Relaxed structures: TaNb3O8

Films of TaNb3O8 with (001) faces were cut to different thicknesses. Each has the bulk's composition, and bare surfaces. Indices refer to the conventional cell of the ordered crystal (Immm). On the tetragonal axes of the simpler crystal in which Nb and Ta aren't told apart, (001) is of the type {110}. The in-plane lattice was held at the bulk's, and all atoms relaxed.

TaNb3O8 (Immm), relaxed in PBEsol:
{"group": "Immm", "cell": {"a": 5.768, "b": 6.964, "c": 6.968}, "sites": [["Nb", "2b", 0, 0.5, 0.5], ["Nb", "4f", 0.2494, 0.5, 0], ["O", "4i", 0, 0, 0.2873], ["O", "4j", 0, 0.5, 0.2123], ["O", "8n", 0.2454, 0.2102, 0], ["Ta", "2a", 0, 0, 0]]}

The (001) surface of TaNb3O8 (Immm), 3.5 Å film, relaxed in r2SCAN:
12
Lattice="6.8527 0 0 0 5.928 0 0 0 15.9655" pbc="T T F"
O 0 0 6.72
O 0 2.964 6.719
Nb 3.426 0 7.983
Nb 0 1.483 7.983
O 2.105 1.499 7.983
O 4.748 1.499 7.983
Ta 3.426 2.964 7.983
Nb 0 4.445 7.983
O 2.105 4.429 7.983
O 4.748 4.429 7.983
O 0 0 9.245
O 0 2.964 9.246

The (001) surface of TaNb3O8 (Immm), 3.5 Å film, relaxed in PBEsol:
12
Lattice="6.9636 0 0 0 5.7682 0 0 0 15.9655" pbc="T T F"
O 0 0 6.697
O 0 2.884 6.696
Nb 3.482 0 7.983
Nb 0 1.443 7.983
O 2.107 1.457 7.983
O 4.856 1.457 7.983
Ta 3.482 2.884 7.983
Nb 0 4.325 7.983
O 2.107 4.311 7.983
O 4.856 4.311 7.983
O 0 0 9.268
O 0 2.884 9.269

The (001) surface of TaNb3O8 (Immm), 7.0 Å film, relaxed in PBEsol:
24
Lattice="6.9636 0 0 0 5.7682 0 0 0 19.4499" pbc="T T F"
O 0 2.884 6.239
O 0 0 6.52
Nb 0 1.545 7.605
Nb 0 4.223 7.605
O 2.084 1.482 7.865
O 4.88 1.482 7.865
O 2.084 4.286 7.865
O 4.88 4.286 7.865
Nb 3.482 0 8.318
Ta 3.482 2.884 8.388
O 0 0 9.213
O 0 2.884 9.253
O 3.482 0 10.197
O 3.482 2.884 10.237
Ta 0 0 11.062
Nb 0 2.884 11.132
O 1.398 1.402 11.585
O 5.566 1.402 11.585
O 1.398 4.366 11.585
O 5.566 4.366 11.585
Nb 3.482 1.339 11.845
Nb 3.482 4.429 11.845
O 3.482 2.884 12.93
O 3.482 0 13.211

The (001) surface of TaNb3O8 (Immm), 7.0 Å film, relaxed in r2SCAN (second run):
24
Lattice="6.8543 0 0 0 5.9268 0 0 0 19.4499" pbc="T T F"
O 0 0 6.482
O 0 2.963 6.461
Nb 0 1.491 7.626
Nb 0 4.435 7.626
O 2.07 1.534 7.841
O 4.784 1.534 7.841
O 2.07 4.393 7.841
O 4.784 4.393 7.841
Nb 3.427 0 8.352
Ta 3.427 2.963 8.356
O 0 0 9.195
O 0 2.963 9.188
O 3.427 0 10.262
O 3.427 2.963 10.255
Ta 0 0 11.094
Nb 0 2.963 11.098
O 1.357 1.43 11.608
O 5.498 1.43 11.608
O 1.357 4.497 11.608
O 5.498 4.497 11.608
Nb 3.427 1.472 11.824
Nb 3.427 4.455 11.824
O 3.427 0 12.989
O 3.427 2.963 12.968

The (001) surface of TaNb3O8 (Immm), 10.5 Å film, relaxed in r2SCAN:
36
Lattice="6.8527 0 0 0 5.928 0 0 0 22.9343" pbc="T T F"
O 0 0 6.728
O 0 2.964 6.713
O 2.068 1.553 7.745
O 4.785 1.553 7.745
O 2.068 4.375 7.745
O 4.785 4.375 7.745
Nb 0 1.49 7.886
Nb 0 4.438 7.886
Nb 3.426 0 8.012
Ta 3.426 2.964 8.226
O 0 0 9.423
O 0 2.964 9.385
O 3.426 0 9.874
O 3.426 2.964 10.069
Ta 0 0 11.467
Nb 3.426 1.275 11.467
O 1.388 1.49 11.467
O 5.464 1.49 11.467
Nb 0 2.964 11.467
O 1.388 4.438 11.467
O 5.464 4.438 11.467
Nb 3.426 4.653 11.467
O 3.426 2.964 12.865
O 3.426 0 13.06
O 0 0 13.511
O 0 2.964 13.549
Ta 3.426 2.964 14.708
Nb 3.426 0 14.922
Nb 0 1.49 15.048
Nb 0 4.438 15.048
O 2.068 1.553 15.189
O 4.785 1.553 15.189
O 2.068 4.375 15.189
O 4.785 4.375 15.189
O 0 0 16.206
O 0 2.964 16.221

The (001) surface of TaNb3O8 (Immm), 10.5 Å film, relaxed in PBEsol:
36
Lattice="6.9636 0 0 0 5.7682 0 0 0 22.9343" pbc="T T F"
O 0 0 6.686
O 0 2.884 6.677
O 2.071 1.491 7.785
O 4.893 1.491 7.785
O 2.071 4.278 7.785
O 4.893 4.278 7.785
Nb 0 1.448 7.888
Nb 0 4.321 7.888
Nb 3.482 0 8.031
Ta 3.482 2.884 8.203
O 0 0 9.404
O 0 2.884 9.387
O 3.482 0 9.894
O 3.482 2.884 10.048
Ta 0 0 11.467
Nb 3.482 1.284 11.467
O 1.446 1.433 11.467
O 5.518 1.433 11.467
Nb 0 2.884 11.467
O 1.446 4.336 11.467
O 5.518 4.336 11.467
Nb 3.482 4.484 11.467
O 3.482 2.884 12.887
O 3.482 0 13.04
O 0 0 13.53
O 0 2.884 13.547
Ta 3.482 2.884 14.732
Nb 3.482 0 14.903
Nb 0 1.448 15.046
Nb 0 4.321 15.046
O 2.071 1.491 15.15
O 4.893 1.491 15.15
O 2.071 4.278 15.15
O 4.893 4.278 15.15
O 0 0 16.248
O 0 2.884 16.257
